Relaxed structures: LiAgAl2Se4

One point defect at a time was put into LiAgAl2Se4: Al vacancy; Ag-on-Al antisite. The perfect cell has 40 atoms. Its lattice was held, and the atoms relaxed.

A neutral Al vacancy in LiAgAl2Se4 (I-42m), 40-atom cell, spin-polarized, relaxed in r2SCAN:
{"group": "I-4", "cell": {"a": 12.39, "c": 12.358}, "sites": [["Ag", "2d", 0, 0.5, 0.75], ["Ag", "8g", 0.0829, 0.2058, 0.2417], ["Al", "2b", 0, 0, 0.5], ["Al", "8g", 0.0986, 0.7026, 0.0013], ["Al", "8g", 0.1022, 0.7015, 0.5032], ["Li", "2c", 0, 0.5, 0.25], ["Li", "8g", 0.1044, 0.1888, 0.7499], ["Se", "8g", 0.0459, 0.355, 0.3906], ["Se", "8g", 0.0487, 0.8511, 0.6167], ["Se", "8g", 0.0532, 0.3414, 0.8827], ["Se", "8g", 0.0545, 0.8568, 0.1013], ["Se", "8g", 0.2481, 0.2489, 0.6156]]}

A neutral Al vacancy in LiAgAl2Se4 (I-42m), 40-atom cell, spin-polarized, relaxed in PBEsol (doubtful):
{"group": "I-4", "cell": {"a": 12.341, "c": 12.217}, "sites": [["Ag", "2d", 0, 0.5, 0.75], ["Ag", "8g", 0.0793, 0.2067, 0.241], ["Al", "2b", 0, 0, 0.5], ["Al", "8g", 0.0982, 0.7056, 0.9992], ["Al", "8g", 0.1015, 0.7014, 0.5037], ["Li", "2c", 0, 0.5, 0.25], ["Li", "8g", 0.1052, 0.1843, 0.7522], ["Se", "8g", 0.0485, 0.3548, 0.3893], ["Se", "8g", 0.0498, 0.8629, 0.0962], ["Se", "8g", 0.0501, 0.8521, 0.6199], ["Se", "8g", 0.0535, 0.3416, 0.8794], ["Se", "8g", 0.2474, 0.7506, 0.381]]}

A neutral Ag-on-Al antisite in LiAgAl2Se4 (I-42m), 40-atom cell, relaxed in r2SCAN:
{"group": "I-4", "cell": {"a": 12.39, "c": 12.358}, "sites": [["Ag", "2a", 0, 0, 0], ["Ag", "2d", 0, 0.5, 0.75], ["Ag", "8g", 0.1002, 0.2043, 0.2479], ["Al", "2b", 0, 0, 0.5], ["Al", "8g", 0.0974, 0.6925, 0.0058], ["Al", "8g", 0.1067, 0.7029, 0.5019], ["Li", "2c", 0, 0.5, 0.25], ["Li", "8g", 0.1021, 0.1998, 0.7495], ["Se", "8g", 0.0373, 0.3536, 0.3859], ["Se", "8g", 0.0465, 0.8495, 0.6151], ["Se", "8g", 0.0525, 0.3441, 0.8859], ["Se", "8g", 0.0606, 0.837, 0.1213], ["Se", "8g", 0.2421, 0.2548, 0.6113]]}

A neutral Ag-on-Al antisite in LiAgAl2Se4 (I-42m), 40-atom cell, relaxed in PBEsol:
{"group": "I-4", "cell": {"a": 12.341, "c": 12.217}, "sites": [["Ag", "2a", 0, 0, 0], ["Ag", "2d", 0, 0.5, 0.75], ["Ag", "8g", 0.0992, 0.2042, 0.2489], ["Al", "2b", 0, 0, 0.5], ["Al", "8g", 0.0971, 0.6939, 0.0051], ["Al", "8g", 0.1066, 0.7024, 0.5022], ["Li", "2c", 0, 0.5, 0.25], ["Li", "8g", 0.1026, 0.1989, 0.749], ["Se", "8g", 0.0386, 0.3538, 0.3845], ["Se", "8g", 0.0468, 0.8495, 0.6173], ["Se", "8g", 0.0524, 0.3441, 0.8828], ["Se", "8g", 0.0592, 0.8395, 0.1215], ["Se", "8g", 0.2437, 0.2546, 0.6139]]}
